Computed properties of InGa4P5 (Cm)

The starting structure is that of GaP (F-43m), with 1/5 of the Ga replaced by In in one ordered arrangement.

The geometry is from r2SCAN (VASP, 450 eV cutoff) under symmetry constraints. Single-point runs followed with the hybrid HSE06@PBE (GPAW). Values from PBEsol (VASP) follow a separate relaxation.

Computing times, on virtual CPUs of a shared Intel Xeon server
Method | k-points | One run
r2SCAN (VASP) | 7×7×7 | not given
PBEsol (VASP) | 7×7×7 | not given
HSE06@PBE (GPAW) | 4×4×4 | 9.4 min on 4 CPUs
One run is the wall time to compute the 10-atom cell from scratch, at fixed geometry with those k-points, plus any analysis of its bands, orbitals and charges, which differs between methods.

The formation energy's elemental references include orthorhombic P.

The crystal is monoclinic (Cm). Its primitive cell in fractional coordinates:
a, b, c = 3.91, 6.779, 8.773 Å; α, β, γ = 75°, 102.88°, 106.76°
P 0.6117 0.0534 0.17
P 0.7877 0.6285 0.9468
P 0.9959 0.2588 0.7329
P 0.2026 0.8507 0.5545
P 0.4028 0.4584 0.3471
Ga 0.1959 0.5951 0.7967
Ga 0.3974 0.2044 0.5903
Ga 0.6038 0.7981 0.4094
Ga 0.8033 0.4036 0.2029
In 0.9991 0.9988 0.9993

At 0 K, PBEsol finds no imaginary vibration at the zone centre.

Method | Band gap (eV) | Formation energy (eV/atom) | Volume per atom (Å³) | Bulk modulus (GPa)
r2SCAN | 1.78 | −0.477 | 21.23 | n/a
HSE06@PBE | 2.19 | n/a | n/a | n/a
PBEsol | 1.38 | −0.353 | 21.05 | 81

In r2SCAN the valence edge is mainly P p. Local-orbital optB88-vdW in the program CP2K has no result, as it failed a test of convergence.